Relaxed structures: FeVS2Te2

Sheets with different numbers of (100) layers were taken from layered FeVS2Te2, stacked as in the bulk. Indices refer to the conventional cell of the ordered crystal (Cm). On the hexagonal axes of the simpler crystal in which V and Fe aren't told apart, (100) is of the type {0001}. Each sheet stands free in vacuum, and its atoms and in-plane lattice relaxed.

A sheet of FeVS2Te2 (Cm), 1 layer, spin-polarized, relaxed in PBE+D3(BJ) (VASP):
6
Lattice="5.6163 0 0 0 3.3202 0 0 0 16.1812" pbc="T T F"
S 3.794 0 6.473
S 0.88 1.66 6.602
V 2.841 1.66 7.794
Fe 5.609 0 7.877
Te 3.745 0 9.71
Te 0.917 1.66 9.658

A sheet of FeVS2Te2 (Cm), 2 layers, spin-polarized, relaxed in PBE+D3(BJ) (VASP):
12
Lattice="5.645 0 0 0 3.3306 0 0 0 22.1792" pbc="T T F"
S 3.81 0 6.447
S 0.869 1.665 6.592
V 2.843 1.665 7.758
Fe 5.62 0 7.861
Te 0.905 1.665 9.619
Te 3.766 0 9.657
S 2.871 1.665 12.534
S 0.007 0 12.589
V 1.909 0 13.823
Fe 4.733 1.665 13.882
Te 0.006 0 15.712
Te 2.817 1.665 15.74
